Relaxed structures: CoFe

Films of CoFe with (001) faces were cut to different thicknesses. Each has the bulk's composition, and bare surfaces. Indices refer to the conventional cell of the ordered crystal (Imma). On the cubic axes of the simpler crystal in which Fe and Co aren't told apart, (001) is of the type {110}. The in-plane lattice was held at the bulk's, and all atoms relaxed.

The (001) surface of CoFe (Imma), 4.0 Å film, spin-polarized, relaxed in PBEsol (GPAW):
4
Lattice="2.7984 0 0 0 3.9642 0 0 0 14.9881" pbc="T T F"
Fe 0 0.991 6.491
Co 1.399 2.973 6.61
Co 1.399 0.991 8.378
Fe 0 2.973 8.498

The (001) surface of CoFe (Imma), 7.9 Å film, spin-polarized, relaxed in PBEsol (GPAW):
8
Lattice="2.7984 0 0 0 3.9642 0 0 0 18.9521" pbc="T T F"
Fe 0 0.991 6.454
Co 1.399 2.973 6.583
Co 1.399 0.991 8.455
Fe 0 2.973 8.468
Co 0 0.991 10.497
Fe 1.399 2.973 10.484
Co 0 2.973 12.369
Fe 1.399 0.991 12.498

The (001) surface of CoFe (Imma), 11.9 Å film, spin-polarized, relaxed in PBEsol (GPAW):
12
Lattice="2.7984 0 0 0 3.9642 0 0 0 22.9162" pbc="T T F"
Fe 0 0.991 6.441
Co 1.399 2.973 6.577
Co 1.399 0.991 8.438
Fe 0 2.973 8.465
Co 0 0.991 10.473
Fe 1.399 2.973 10.467
Fe 1.399 0.991 12.449
Co 0 2.973 12.443
Fe 0 0.991 14.451
Co 1.399 2.973 14.478
Co 1.399 0.991 16.34
Fe 0 2.973 16.475

The (001) surface of CoFe (Imma), 15.9 Å film, spin-polarized, relaxed in PBEsol (GPAW):
16
Lattice="2.7984 0 0 0 3.9642 0 0 0 26.8803" pbc="T T F"
Fe 0 0.991 6.429
Co 1.399 2.973 6.561
Co 1.399 0.991 8.426
Fe 0 2.973 8.45
Co 0 0.991 10.461
Fe 1.399 2.973 10.453
Fe 1.399 0.991 12.445
Co 0 2.973 12.426
Fe 0 0.991 14.435
Co 1.399 2.973 14.454
Co 1.399 0.991 16.419
Fe 0 2.973 16.427
Fe 1.399 2.973 18.431
Co 0 0.991 18.454
Co 0 2.973 20.319
Fe 1.399 0.991 20.451
